Relaxed structures: Ti5RhPd4

In Ti5RhPd4, one Ti atom in 20 (site 3 of 3) was replaced by Hf or W. All runs used one cell of 40 atoms, in which the atoms and the lattice relaxed.

Hf substituting for Ti (site 3 of 3) in Ti5RhPd4 (P4/mmm), 1 in 20, relaxed in r2SCAN:
{"group": "I4mm", "cell": {"a": 5.715, "c": 37.614}, "sites": [["Hf", "2a", 0, 0, 0.2022], ["Pd", "8c", 0.2469, 0.2469, 0.6505], ["Pd", "8c", 0.2495, 0.2495, 0.0503], ["Pd", "8c", 0.2496, 0.2496, 0.3484], ["Pd", "8c", 0.25, 0.25, 0.4492], ["Rh", "8c", 0.2477, 0.2477, 0.7518], ["Ti", "2a", 0, 0, 0.1009], ["Ti", "2a", 0, 0, 0.297], ["Ti", "2a", 0, 0, 0.3991], ["Ti", "2a", 0, 0, 0.4998], ["Ti", "2a", 0, 0, 0.5998], ["Ti", "2a", 0, 0, 0.7034], ["Ti", "2a", 0, 0, 0.7979], ["Ti", "2a", 0, 0, 0.8991], ["Ti", "2a", 0, 0, 0.9996], ["Ti", "4b", 0, 0.5, 0.1003], ["Ti", "4b", 0, 0.5, 0.2036], ["Ti", "4b", 0, 0.5, 0.2976], ["Ti", "4b", 0, 0.5, 0.3991], ["Ti", "4b", 0, 0.5, 0.4997]]}

Hf substituting for Ti (site 3 of 3) in Ti5RhPd4 (P4/mmm), 1 in 20, relaxed in PBEsol:
{"group": "I4mm", "cell": {"a": 5.651, "c": 37.602}, "sites": [["Hf", "2a", 0, 0, 0.2022], ["Pd", "8c", 0.247, 0.247, 0.6505], ["Pd", "8c", 0.2496, 0.2496, 0.0502], ["Pd", "8c", 0.2496, 0.2496, 0.3485], ["Pd", "8c", 0.25, 0.25, 0.4492], ["Rh", "8c", 0.2475, 0.2475, 0.7517], ["Ti", "2a", 0, 0, 0.1008], ["Ti", "2a", 0, 0, 0.2971], ["Ti", "2a", 0, 0, 0.3992], ["Ti", "2a", 0, 0, 0.4998], ["Ti", "2a", 0, 0, 0.5998], ["Ti", "2a", 0, 0, 0.7033], ["Ti", "2a", 0, 0, 0.798], ["Ti", "2a", 0, 0, 0.8991], ["Ti", "2a", 0, 0, 0.9996], ["Ti", "4b", 0, 0.5, 0.1003], ["Ti", "4b", 0, 0.5, 0.2035], ["Ti", "4b", 0, 0.5, 0.2977], ["Ti", "4b", 0, 0.5, 0.3992], ["Ti", "4b", 0, 0.5, 0.4997]]}

W substituting for Ti (site 3 of 3) in Ti5RhPd4 (P4/mmm), 1 in 20, relaxed in r2SCAN:
{"group": "I4mm", "cell": {"a": 5.653, "c": 38.014}, "sites": [["Pd", "8c", 0.2497, 0.2497, 0.1512], ["Pd", "8c", 0.2499, 0.2499, 0.5505], ["Pd", "8c", 0.25, 0.25, 0.3484], ["Pd", "8c", 0.25, 0.25, 0.9492], ["Rh", "8c", 0.2495, 0.2495, 0.251], ["Ti", "2a", 0, 0, 0.0001], ["Ti", "2a", 0, 0, 0.1001], ["Ti", "2a", 0, 0, 0.2976], ["Ti", "2a", 0, 0, 0.3989], ["Ti", "2a", 0, 0, 0.4999], ["Ti", "2a", 0, 0, 0.6003], ["Ti", "2a", 0, 0, 0.7036], ["Ti", "2a", 0, 0, 0.7974], ["Ti", "2a", 0, 0, 0.8991], ["Ti", "4b", 0, 0.5, 0.1011], ["Ti", "4b", 0, 0.5, 0.2029], ["Ti", "4b", 0, 0.5, 0.2969], ["Ti", "4b", 0, 0.5, 0.3991], ["Ti", "4b", 0, 0.5, 0.4997], ["W", "2a", 0, 0, 0.2027]]}

W substituting for Ti (site 3 of 3) in Ti5RhPd4 (P4/mmm), 1 in 20, relaxed in PBEsol:
{"group": "I4mm", "cell": {"a": 5.597, "c": 37.93}, "sites": [["Pd", "8c", 0.2498, 0.2498, 0.1512], ["Pd", "8c", 0.2499, 0.2499, 0.3486], ["Pd", "8c", 0.2499, 0.2499, 0.5504], ["Pd", "8c", 0.25, 0.25, 0.9492], ["Rh", "8c", 0.2497, 0.2497, 0.2507], ["Ti", "2a", 0, 0, 0.0001], ["Ti", "2a", 0, 0, 0.1001], ["Ti", "2a", 0, 0, 0.2976], ["Ti", "2a", 0, 0, 0.399], ["Ti", "2a", 0, 0, 0.4999], ["Ti", "2a", 0, 0, 0.6003], ["Ti", "2a", 0, 0, 0.7034], ["Ti", "2a", 0, 0, 0.7977], ["Ti", "2a", 0, 0, 0.8991], ["Ti", "4b", 0, 0.5, 0.101], ["Ti", "4b", 0, 0.5, 0.2027], ["Ti", "4b", 0, 0.5, 0.2971], ["Ti", "4b", 0, 0.5, 0.3992], ["Ti", "4b", 0, 0.5, 0.4997], ["W", "2a", 0, 0, 0.2028]]}
